Ba3CdInSb4 (Cm)

Ba3CdInSb4 was built from Ba3Cd2Sb4 (C2/m) by replacing 50% of the Cd by In in an ordered pattern.

VASP relaxed the cell in PBE, with PBE PAW potentials (Cd, In_d, Sb, Ba_sv), a 450 eV cutoff, Gaussian smearing of 0.1 eV. A copy was also relaxed with the machine-learned potential SevenNet-0.

Computing times, on virtual CPUs of a shared server
Method | k-points | One run
PBE (VASP) | 7×5×7 | 2.4 min on 6 CPUs
SevenNet-0 | n/a | under 1 s on 1 CPU
One run is the wall time to compute the 9-atom cell from scratch, at fixed geometry with those k-points, plus any analysis of its bands, orbitals and charges, which differs between methods.

The density of states is a broadened average over interpolated bands, and can be 20% or more from the value at the Fermi level itself.

Formation energy (eV/atom): PBE gives −0.748, SevenNet-0 gives −0.809
Volume per atom (Å³): PBE gives 36.51, SevenNet-0 gives 36.73
Bulk modulus (GPa): SevenNet-0 gives 25
Density of states within 0.4 eV of E_F (states/eV per atom): PBE gives 0.25

It has no band gap in PBE.

At 0 K, SevenNet-0 finds no imaginary vibration in a supercell of 36 atoms.

The crystal is monoclinic, Cm (No. 8), with a = 17.877 Å, b = 5.041 Å, c = 7.839 Å, β = 111.5°. Its sites are In 2a (0.6668, 0, 0.983); Cd 2a (0.3343, 0, 0.020); Sb 2a (0.5022, 0, 0.694), 2a (0.2085, 0, 0.200), 2a (0.4987, 0, 0.307), 2a (0.7884, 0, 0.803); Ba 2a (0.1382, 0, 0.586), 2a (0.8643, 0, 0.407), 2a (0.9985, 0, 0.000).